Relaxed structures: YB4

In YB4, one Y atom in 8 was replaced by Mo, Ag or Cd. All runs used one cell of 40 atoms, in which the atoms and the lattice relaxed.

Mo substituting for Y in YB4 (P4/mbm), 1 in 8, relaxed in r2SCAN:
{"group": "Imm2", "cell": {"a": 8.014, "b": 9.914, "c": 10.096}, "sites": [["B", "4c", 0.2429, 0.5, 0.1696], ["B", "4c", 0.2448, 0.5, 0.3401], ["B", "8e", 0.101, 0.2449, 0.5035], ["B", "8e", 0.102, 0.2531, 0.9997], ["B", "8e", 0.2431, 0.0886, 0.2493], ["B", "8e", 0.2454, 0.1766, 0.3948], ["B", "8e", 0.2466, 0.3541, 0.4326], ["B", "8e", 0.2482, 0.1836, 0.1065], ["B", "8e", 0.2487, 0.361, 0.0713], ["Mo", "2a", 0, 0, 0.3709], ["Y", "2a", 0, 0, 0.0721], ["Y", "2b", 0, 0.5, 0.5692], ["Y", "2b", 0, 0.5, 0.9312], ["Y", "4d", 0, 0.18, 0.7502], ["Y", "4d", 0, 0.3103, 0.2528]]}

Mo substituting for Y in YB4 (P4/mbm), 1 in 8, relaxed in PBEsol:
{"group": "Imm2", "cell": {"a": 7.953, "b": 9.854, "c": 10.043}, "sites": [["B", "4c", 0.2427, 0.5, 0.1705], ["B", "4c", 0.2449, 0.5, 0.3403], ["B", "8e", 0.1009, 0.2453, 0.5041], ["B", "8e", 0.1019, 0.254, 0.9989], ["B", "8e", 0.2408, 0.0881, 0.249], ["B", "8e", 0.2441, 0.1756, 0.3944], ["B", "8e", 0.2466, 0.3544, 0.4324], ["B", "8e", 0.2471, 0.1835, 0.1069], ["B", "8e", 0.2487, 0.3618, 0.0715], ["Mo", "2a", 0, 0, 0.3751], ["Y", "2a", 0, 0, 0.0692], ["Y", "2b", 0, 0.5, 0.5682], ["Y", "2b", 0, 0.5, 0.9315], ["Y", "4d", 0, 0.1809, 0.7502], ["Y", "4d", 0, 0.3101, 0.2526]]}

Mo substituting for Y in YB4 (P4/mbm), 1 in 8, relaxed in r2SCAN+SOC:
{"group": "Imm2", "cell": {"a": 8.014, "b": 9.913, "c": 10.095}, "sites": [["B", "4c", 0.2429, 0, 0.1696], ["B", "4c", 0.2448, 0, 0.3401], ["B", "8e", 0.101, 0.2552, 0.5035], ["B", "8e", 0.1019, 0.2469, 0.9997], ["B", "8e", 0.2433, 0.4114, 0.2493], ["B", "8e", 0.2454, 0.3234, 0.3948], ["B", "8e", 0.2466, 0.1459, 0.4326], ["B", "8e", 0.2482, 0.3164, 0.1065], ["B", "8e", 0.2487, 0.139, 0.0713], ["Mo", "2b", 0, 0.5, 0.3709], ["Y", "2a", 0, 0, 0.5691], ["Y", "2a", 0, 0, 0.9312], ["Y", "2b", 0, 0.5, 0.0721], ["Y", "4d", 0, 0.1897, 0.2528], ["Y", "4d", 0, 0.3199, 0.7502]]}

Mo substituting for Y in YB4 (P4/mbm), 1 in 8, relaxed in HSE06:
{"group": "Imm2", "cell": {"a": 7.985, "b": 9.873, "c": 10.069}, "sites": [["B", "4c", 0.2426, 0, 0.1702], ["B", "4c", 0.2443, 0, 0.34], ["B", "8e", 0.101, 0.255, 0.5034], ["B", "8e", 0.1022, 0.2463, 0.9995], ["B", "8e", 0.2434, 0.4118, 0.2489], ["B", "8e", 0.2451, 0.3236, 0.3943], ["B", "8e", 0.2468, 0.146, 0.4326], ["B", "8e", 0.248, 0.316, 0.1064], ["B", "8e", 0.249, 0.1385, 0.071], ["Mo", "2b", 0, 0.5, 0.3755], ["Y", "2a", 0, 0, 0.5693], ["Y", "2a", 0, 0, 0.9302], ["Y", "2b", 0, 0.5, 0.0737], ["Y", "4d", 0, 0.1892, 0.2531], ["Y", "4d", 0, 0.3201, 0.7502]]}

Mo substituting for Y in YB4 (P4/mbm), 1 in 8, relaxed in HSEsol:
{"group": "Imm2", "cell": {"a": 7.941, "b": 9.829, "c": 10.03}, "sites": [["B", "4c", 0.2425, 0, 0.1706], ["B", "4c", 0.2442, 0, 0.3401], ["B", "8e", 0.101, 0.2549, 0.5036], ["B", "8e", 0.1022, 0.246, 0.9992], ["B", "8e", 0.2427, 0.4118, 0.2488], ["B", "8e", 0.2447, 0.3239, 0.3942], ["B", "8e", 0.2467, 0.146, 0.4326], ["B", "8e", 0.2477, 0.316, 0.1065], ["B", "8e", 0.249, 0.1381, 0.071], ["Mo", "2b", 0, 0.5, 0.3765], ["Y", "2a", 0, 0, 0.5689], ["Y", "2a", 0, 0, 0.9304], ["Y", "2b", 0, 0.5, 0.0728], ["Y", "4d", 0, 0.1895, 0.2531], ["Y", "4d", 0, 0.3197, 0.7502]]}

Ag substituting for Y in YB4 (P4/mbm), 1 in 8, relaxed in r2SCAN:
{"group": "Imm2", "cell": {"a": 8.062, "b": 10.015, "c": 10.095}, "sites": [["Ag", "2a", 0, 0, 0.3369], ["B", "4c", 0.242, 0.5, 0.1678], ["B", "4c", 0.2462, 0.5, 0.3405], ["B", "8e", 0.1016, 0.2436, 0.5023], ["B", "8e", 0.1016, 0.2494, 0.0038], ["B", "8e", 0.2395, 0.4115, 0.7518], ["B", "8e", 0.2478, 0.3187, 0.6085], ["B", "8e", 0.2481, 0.3554, 0.4344], ["B", "8e", 0.2483, 0.3204, 0.8969], ["B", "8e", 0.2487, 0.3585, 0.0717], ["Y", "2a", 0, 0, 0.0558], ["Y", "2b", 0, 0.5, 0.57], ["Y", "2b", 0, 0.5, 0.9353], ["Y", "4d", 0, 0.181, 0.7498], ["Y", "4d", 0, 0.3157, 0.2542]]}

Ag substituting for Y in YB4 (P4/mbm), 1 in 8, relaxed in PBEsol:
{"group": "Imm2", "cell": {"a": 8.006, "b": 9.952, "c": 10.053}, "sites": [["Ag", "2a", 0, 0, 0.3339], ["B", "4c", 0.2413, 0.5, 0.1686], ["B", "4c", 0.2458, 0.5, 0.3405], ["B", "8e", 0.1015, 0.2436, 0.5027], ["B", "8e", 0.1016, 0.2494, 0.0037], ["B", "8e", 0.2396, 0.4118, 0.7517], ["B", "8e", 0.2478, 0.3556, 0.4342], ["B", "8e", 0.2479, 0.3189, 0.6088], ["B", "8e", 0.2484, 0.3591, 0.0722], ["B", "8e", 0.2485, 0.3211, 0.8967], ["Y", "2a", 0, 0, 0.0535], ["Y", "2b", 0, 0.5, 0.5691], ["Y", "2b", 0, 0.5, 0.9364], ["Y", "4d", 0, 0.1825, 0.7503], ["Y", "4d", 0, 0.3145, 0.2542]]}

Ag substituting for Y in YB4 (P4/mbm), 1 in 8, relaxed in r2SCAN+SOC:
{"group": "Imm2", "cell": {"a": 8.062, "b": 10.015, "c": 10.095}, "sites": [["Ag", "2b", 0, 0.5, 0.6632], ["B", "4c", 0.242, 0, 0.8322], ["B", "4c", 0.2462, 0, 0.6595], ["B", "8e", 0.1016, 0.2564, 0.4977], ["B", "8e", 0.1016, 0.2506, 0.9962], ["B", "8e", 0.2395, 0.0885, 0.2482], ["B", "8e", 0.2478, 0.1813, 0.3915], ["B", "8e", 0.2481, 0.1446, 0.5656], ["B", "8e", 0.2483, 0.1796, 0.1031], ["B", "8e", 0.2487, 0.1414, 0.9283], ["Y", "2a", 0, 0, 0.0647], ["Y", "2a", 0, 0, 0.43], ["Y", "2b", 0, 0.5, 0.9442], ["Y", "4d", 0, 0.1843, 0.7459], ["Y", "4d", 0, 0.319, 0.2502]]}

Ag substituting for Y in YB4 (P4/mbm), 1 in 8, relaxed in HSE06:
{"group": "Imm2", "cell": {"a": 8.041, "b": 9.99, "c": 10.068}, "sites": [["Ag", "2b", 0, 0.5, 0.34], ["B", "4c", 0.242, 0, 0.168], ["B", "4c", 0.2461, 0, 0.3402], ["B", "8e", 0.1018, 0.2563, 0.5021], ["B", "8e", 0.1018, 0.2506, 0.0037], ["B", "8e", 0.239, 0.088, 0.7516], ["B", "8e", 0.2478, 0.1812, 0.6083], ["B", "8e", 0.2482, 0.1798, 0.8967], ["B", "8e", 0.2483, 0.1446, 0.4344], ["B", "8e", 0.2488, 0.1416, 0.0717], ["Y", "2a", 0, 0, 0.57], ["Y", "2a", 0, 0, 0.9346], ["Y", "2b", 0, 0.5, 0.0567], ["Y", "4d", 0, 0.1837, 0.2541], ["Y", "4d", 0, 0.3188, 0.7499]]}

Ag substituting for Y in YB4 (P4/mbm), 1 in 8, relaxed in HSEsol:
{"group": "Imm2", "cell": {"a": 7.997, "b": 9.944, "c": 10.031}, "sites": [["Ag", "2b", 0, 0.5, 0.3384], ["B", "4c", 0.2417, 0, 0.1683], ["B", "4c", 0.2459, 0, 0.3402], ["B", "8e", 0.1017, 0.2563, 0.5023], ["B", "8e", 0.1018, 0.2505, 0.0037], ["B", "8e", 0.2392, 0.088, 0.7516], ["B", "8e", 0.2479, 0.1813, 0.6084], ["B", "8e", 0.2481, 0.1446, 0.4344], ["B", "8e", 0.2484, 0.1795, 0.8967], ["B", "8e", 0.2486, 0.1414, 0.0718], ["Y", "2a", 0, 0, 0.5695], ["Y", "2a", 0, 0, 0.9351], ["Y", "2b", 0, 0.5, 0.056], ["Y", "4d", 0, 0.1843, 0.2541], ["Y", "4d", 0, 0.3183, 0.7501]]}

Cd substituting for Y in YB4 (P4/mbm), 1 in 8, relaxed in r2SCAN:
{"group": "Imm2", "cell": {"a": 8.074, "b": 10.022, "c": 10.082}, "sites": [["B", "4c", 0.2428, 0.5, 0.167], ["B", "4c", 0.2465, 0.5, 0.3401], ["B", "8e", 0.1014, 0.2492, 0.0031], ["B", "8e", 0.1016, 0.244, 0.5014], ["B", "8e", 0.2386, 0.4114, 0.7509], ["B", "8e", 0.2472, 0.3199, 0.8964], ["B", "8e", 0.2478, 0.3182, 0.6082], ["B", "8e", 0.2482, 0.3556, 0.434], ["B", "8e", 0.2485, 0.3584, 0.0714], ["Cd", "2a", 0, 0, 0.3557], ["Y", "2a", 0, 0, 0.0587], ["Y", "2b", 0, 0.5, 0.569], ["Y", "2b", 0, 0.5, 0.9354], ["Y", "4d", 0, 0.1805, 0.7498], ["Y", "4d", 0, 0.3175, 0.2531]]}

Cd substituting for Y in YB4 (P4/mbm), 1 in 8, relaxed in PBEsol:
{"group": "Imm2", "cell": {"a": 8.02, "b": 9.963, "c": 10.033}, "sites": [["B", "4c", 0.2421, 0, 0.1677], ["B", "4c", 0.246, 0, 0.34], ["B", "8e", 0.1013, 0.251, 0.0033], ["B", "8e", 0.1015, 0.2563, 0.5015], ["B", "8e", 0.2373, 0.0882, 0.7509], ["B", "8e", 0.247, 0.1796, 0.8961], ["B", "8e", 0.2476, 0.1816, 0.6086], ["B", "8e", 0.248, 0.1442, 0.4337], ["B", "8e", 0.2481, 0.1411, 0.0718], ["Cd", "2b", 0, 0.5, 0.3531], ["Y", "2a", 0, 0, 0.5679], ["Y", "2a", 0, 0, 0.9365], ["Y", "2b", 0, 0.5, 0.057], ["Y", "4d", 0, 0.1833, 0.2532], ["Y", "4d", 0, 0.3184, 0.7502]]}

Cd substituting for Y in YB4 (P4/mbm), 1 in 8, relaxed in r2SCAN+SOC:
{"group": "Imm2", "cell": {"a": 8.073, "b": 10.024, "c": 10.078}, "sites": [["B", "4c", 0.2429, 0.5, 0.1669], ["B", "4c", 0.2465, 0.5, 0.3401], ["B", "8e", 0.1014, 0.2492, 0.0031], ["B", "8e", 0.1016, 0.2441, 0.5013], ["B", "8e", 0.2387, 0.4114, 0.7509], ["B", "8e", 0.2472, 0.3199, 0.8963], ["B", "8e", 0.2479, 0.3182, 0.6082], ["B", "8e", 0.2482, 0.3556, 0.434], ["B", "8e", 0.2486, 0.3584, 0.0713], ["Cd", "2a", 0, 0, 0.3569], ["Y", "2a", 0, 0, 0.0591], ["Y", "2b", 0, 0.5, 0.569], ["Y", "2b", 0, 0.5, 0.9353], ["Y", "4d", 0, 0.1804, 0.7498], ["Y", "4d", 0, 0.3179, 0.253]]}

Cd substituting for Y in YB4 (P4/mbm), 1 in 8, relaxed in HSE06:
{"group": "Imm2", "cell": {"a": 8.049, "b": 9.997, "c": 10.053}, "sites": [["B", "4c", 0.2428, 0, 0.1671], ["B", "4c", 0.2466, 0, 0.3398], ["B", "8e", 0.1015, 0.2507, 0.003], ["B", "8e", 0.1017, 0.2558, 0.5014], ["B", "8e", 0.2388, 0.0882, 0.7508], ["B", "8e", 0.2473, 0.1802, 0.8963], ["B", "8e", 0.2479, 0.1818, 0.6081], ["B", "8e", 0.2483, 0.1444, 0.434], ["B", "8e", 0.2486, 0.1417, 0.0714], ["Cd", "2b", 0, 0.5, 0.3575], ["Y", "2a", 0, 0, 0.569], ["Y", "2a", 0, 0, 0.9352], ["Y", "2b", 0, 0.5, 0.059], ["Y", "4d", 0, 0.182, 0.253], ["Y", "4d", 0, 0.3194, 0.75]]}

Cd substituting for Y in YB4 (P4/mbm), 1 in 8, relaxed in HSEsol:
{"group": "Imm2", "cell": {"a": 8.006, "b": 9.952, "c": 10.016}, "sites": [["B", "4c", 0.2425, 0.5, 0.1674], ["B", "4c", 0.2464, 0.5, 0.3399], ["B", "8e", 0.1015, 0.2493, 0.003], ["B", "8e", 0.1017, 0.2441, 0.5015], ["B", "8e", 0.2387, 0.4118, 0.7508], ["B", "8e", 0.2474, 0.32, 0.8962], ["B", "8e", 0.2479, 0.3182, 0.6082], ["B", "8e", 0.2482, 0.3556, 0.434], ["B", "8e", 0.2485, 0.3585, 0.0715], ["Cd", "2a", 0, 0, 0.356], ["Y", "2a", 0, 0, 0.0584], ["Y", "2b", 0, 0.5, 0.5686], ["Y", "2b", 0, 0.5, 0.9356], ["Y", "4d", 0, 0.1811, 0.7501], ["Y", "4d", 0, 0.3175, 0.2531]]}
